Relaxed structures: Ca2BiSbO6

In Ca2BiSbO6, a fraction x of the Ca atoms was replaced by Ba. Every composition used one cell of 10 atoms with 2 of these sites, and the atoms and the lattice relaxed.

Ca2BiSbO6 (R-3), relaxed in PBEsol+D3(BJ) (VASP):
{"group": "R-3", "cell": {"a": 5.837, "c": 13.996}, "sites": [["Bi", "3a", 0, 0, 0], ["Ca", "6c", 0, 0, 0.2752], ["O", "18f", 0.0291, 0.2886, 0.5849], ["Sb", "3b", 0, 0, 0.5]]}

Ca2BiSbO6 (R-3), relaxed in mBEEF (VASP):
{"group": "R-3", "cell": {"a": 5.905, "c": 14.163}, "sites": [["Bi", "3a", 0, 0, 0], ["Ca", "6c", 0, 0, 0.2742], ["O", "18f", 0.0358, 0.2883, 0.5838], ["Sb", "3b", 0, 0, 0.5]]}

Ca2BiSbO6 (R-3), relaxed in r2SCAN+D3(BJ)-ATM (our DFT code):
{"group": "R-3", "cell": {"a": 5.863, "c": 14.071}, "sites": [["Bi", "3a", 0, 0, 0], ["Ca", "6c", 0, 0, 0.2749], ["O", "18f", 0.0304, 0.2874, 0.5842], ["Sb", "3b", 0, 0, 0.5]]}

BaCaBiSbO6 (R3), relaxed in PBEsol (our DFT code):
{"group": "R3", "cell": {"a": 5.98, "c": 14.378}, "sites": [["Ba", "3a", 0, 0, 0.2502], ["Bi", "3a", 0, 0, 0.9992], ["Ca", "3a", 0, 0, 0.7209], ["O", "9b", 0.0408, 0.4513, 0.2547], ["O", "9b", 0.0749, 0.705, 0.089], ["Sb", "3a", 0, 0, 0.4986]]}

BaCaBiSbO6 (R3), relaxed in PBEsol+D3(BJ) (VASP):
{"group": "R3", "cell": {"a": 5.946, "c": 14.235}, "sites": [["Ba", "3a", 0, 0, 0.2501], ["Bi", "3a", 0, 0, 0.9997], ["Ca", "3a", 0, 0, 0.7228], ["O", "9b", 0.0398, 0.4501, 0.2544], ["O", "9b", 0.0739, 0.7045, 0.0885], ["Sb", "3a", 0, 0, 0.4986]]}

BaCaBiSbO6 (R3), relaxed in mBEEF (VASP):
{"group": "R3", "cell": {"a": 6.005, "c": 14.49}, "sites": [["Ba", "3a", 0, 0, 0.2488], ["Bi", "3a", 0, 0, 0.9978], ["Ca", "3a", 0, 0, 0.7226], ["O", "9b", 0.0404, 0.4538, 0.2536], ["O", "9b", 0.0811, 0.7115, 0.0904], ["Sb", "3a", 0, 0, 0.4988]]}

BaCaBiSbO6 (R3), relaxed in r2SCAN+D3(BJ)-ATM (our DFT code):
{"group": "R3", "cell": {"a": 5.981, "c": 14.372}, "sites": [["Ba", "3a", 0, 0, 0.2495], ["Bi", "3a", 0, 0, 0.9988], ["Ca", "3a", 0, 0, 0.7224], ["O", "9b", 0.0403, 0.4548, 0.254], ["O", "9b", 0.0779, 0.7067, 0.0895], ["Sb", "3a", 0, 0, 0.4988]]}

Ba2BiSbO6 (R-3), relaxed in mBEEF (VASP):
{"group": "R-3", "cell": {"a": 6.088, "c": 14.768}, "sites": [["Ba", "6c", 0, 0, 0.251], ["Bi", "3a", 0, 0, 0], ["O", "18f", 0.0274, 0.4652, 0.2447], ["Sb", "3b", 0, 0, 0.5]]}
